Relaxed structures: SrGa4O7

A uniaxial stress strained SrGa4O7 along [010]. Positive strain is tensile. The atoms and the rest of the lattice relaxed, so that the only stress is the imposed one.

SrGa4O7 (C2/c), relaxed in r2SCAN+D3(BJ)-ATM:
{"group": "C2/c", "cell": {"a": 13.457, "b": 9.191, "c": 5.7, "beta": 105.79}, "sites": [["Ga", "8f", 0.1195, 0.4398, 0.7594], ["Ga", "8f", 0.1684, 0.0884, 0.7967], ["O", "4e", 0, 0.4647, 0.25], ["O", "8f", 0.1162, 0.0459, 0.0528], ["O", "8f", 0.1208, 0.2579, 0.6451], ["O", "8f", 0.1886, 0.4363, 0.095], ["Sr", "4e", 0, 0.1867, 0.25]]}

SrGa4O7 (C2/c), -0.75% uniaxial strain along [010], relaxed in r2SCAN:
{"group": "C2/c", "cell": {"a": 13.526, "b": 9.145, "c": 5.72, "beta": 105.84}, "sites": [["Ga", "8f", 0.1194, 0.4403, 0.7601], ["Ga", "8f", 0.169, 0.0881, 0.7969], ["O", "4e", 0, 0.4646, 0.25], ["O", "8f", 0.1167, 0.046, 0.0522], ["O", "8f", 0.1207, 0.2579, 0.6447], ["O", "8f", 0.1885, 0.4364, 0.0948], ["Sr", "4e", 0, 0.1857, 0.25]]}

SrGa4O7 (C2/c), -0.75% uniaxial strain along [010], relaxed in PBEsol:
{"group": "C2/c", "cell": {"a": 13.536, "b": 9.136, "c": 5.714, "beta": 105.94}, "sites": [["Ga", "8f", 0.1188, 0.4402, 0.7568], ["Ga", "8f", 0.1688, 0.0882, 0.798], ["O", "4e", 0, 0.4624, 0.25], ["O", "8f", 0.1157, 0.0471, 0.0535], ["O", "8f", 0.1196, 0.2571, 0.6405], ["O", "8f", 0.1883, 0.4353, 0.0928], ["Sr", "4e", 0, 0.1845, 0.25]]}

SrGa4O7 (C2/c), +0.75% uniaxial strain along [010], relaxed in r2SCAN:
{"group": "C2/c", "cell": {"a": 13.454, "b": 9.283, "c": 5.703, "beta": 105.83}, "sites": [["Ga", "8f", 0.1195, 0.439, 0.7582], ["Ga", "8f", 0.1679, 0.0882, 0.7973], ["O", "4e", 0, 0.4656, 0.25], ["O", "8f", 0.1157, 0.0449, 0.0533], ["O", "8f", 0.1205, 0.2573, 0.6482], ["O", "8f", 0.1889, 0.4384, 0.094], ["Sr", "4e", 0, 0.1873, 0.25]]}

SrGa4O7 (C2/c), +0.75% uniaxial strain along [010], relaxed in PBEsol:
{"group": "C2/c", "cell": {"a": 13.467, "b": 9.274, "c": 5.696, "beta": 105.97}, "sites": [["Ga", "8f", 0.1188, 0.4389, 0.7543], ["Ga", "8f", 0.1678, 0.0882, 0.7986], ["O", "4e", 0, 0.4634, 0.25], ["O", "8f", 0.1148, 0.0461, 0.0547], ["O", "8f", 0.1195, 0.2566, 0.6438], ["O", "8f", 0.1887, 0.4373, 0.0917], ["Sr", "4e", 0, 0.1859, 0.25]]}

SrGa4O7 (C2/c), +1.5% uniaxial strain along [010], relaxed in r2SCAN:
{"group": "C2/c", "cell": {"a": 13.422, "b": 9.352, "c": 5.694, "beta": 105.84}, "sites": [["Ga", "8f", 0.1195, 0.4384, 0.7572], ["Ga", "8f", 0.1675, 0.0882, 0.7974], ["O", "4e", 0, 0.4662, 0.25], ["O", "8f", 0.1153, 0.0444, 0.0537], ["O", "8f", 0.1204, 0.2571, 0.6499], ["O", "8f", 0.1891, 0.4394, 0.0937], ["Sr", "4e", 0, 0.188, 0.25]]}

SrGa4O7 (C2/c), +1.5% uniaxial strain along [010], relaxed in PBEsol:
{"group": "C2/c", "cell": {"a": 13.434, "b": 9.343, "c": 5.686, "beta": 105.99}, "sites": [["Ga", "8f", 0.1188, 0.4383, 0.753], ["Ga", "8f", 0.1674, 0.0883, 0.7987], ["O", "4e", 0, 0.464, 0.25], ["O", "8f", 0.1144, 0.0455, 0.0551], ["O", "8f", 0.1194, 0.2563, 0.6454], ["O", "8f", 0.1888, 0.4382, 0.0913], ["Sr", "4e", 0, 0.1864, 0.25]]}

SrGa4O7 (C2/c), +1.5% uniaxial strain along [010], relaxed in r2SCAN+D3(BJ)-ATM:
{"group": "C2/c", "cell": {"a": 13.387, "b": 9.328, "c": 5.682, "beta": 105.79}, "sites": [["Ga", "8f", 0.1195, 0.4385, 0.7571], ["Ga", "8f", 0.1674, 0.0884, 0.7972], ["O", "4e", 0, 0.4657, 0.25], ["O", "8f", 0.1152, 0.045, 0.0542], ["O", "8f", 0.1206, 0.2573, 0.6486], ["O", "8f", 0.189, 0.4383, 0.094], ["Sr", "4e", 0, 0.1883, 0.25]]}

SrGa4O7 (C2/c), +1.5% uniaxial strain along [010], other dimensions held, relaxed in r2SCAN:
{"group": "C2/c", "cell": {"a": 13.492, "b": 9.352, "c": 5.713, "beta": 105.85}, "sites": [["Ga", "8f", 0.1194, 0.4384, 0.7578], ["Ga", "8f", 0.1679, 0.0879, 0.7978], ["O", "4e", 0, 0.4667, 0.25], ["O", "8f", 0.1157, 0.044, 0.0534], ["O", "8f", 0.1203, 0.2568, 0.6509], ["O", "8f", 0.1892, 0.4403, 0.0934], ["Sr", "4e", 0, 0.1874, 0.25]]}

SrGa4O7 (C2/c), +1.5% uniaxial strain along [010], other dimensions held, relaxed in PBEsol:
{"group": "C2/c", "cell": {"a": 13.501, "b": 9.343, "c": 5.706, "beta": 105.97}, "sites": [["Ga", "8f", 0.1188, 0.4382, 0.7537], ["Ga", "8f", 0.1677, 0.0879, 0.7992], ["O", "4e", 0, 0.4646, 0.25], ["O", "8f", 0.1148, 0.0454, 0.0553], ["O", "8f", 0.1192, 0.256, 0.6464], ["O", "8f", 0.1889, 0.4393, 0.0909], ["Sr", "4e", 0, 0.1863, 0.25]]}
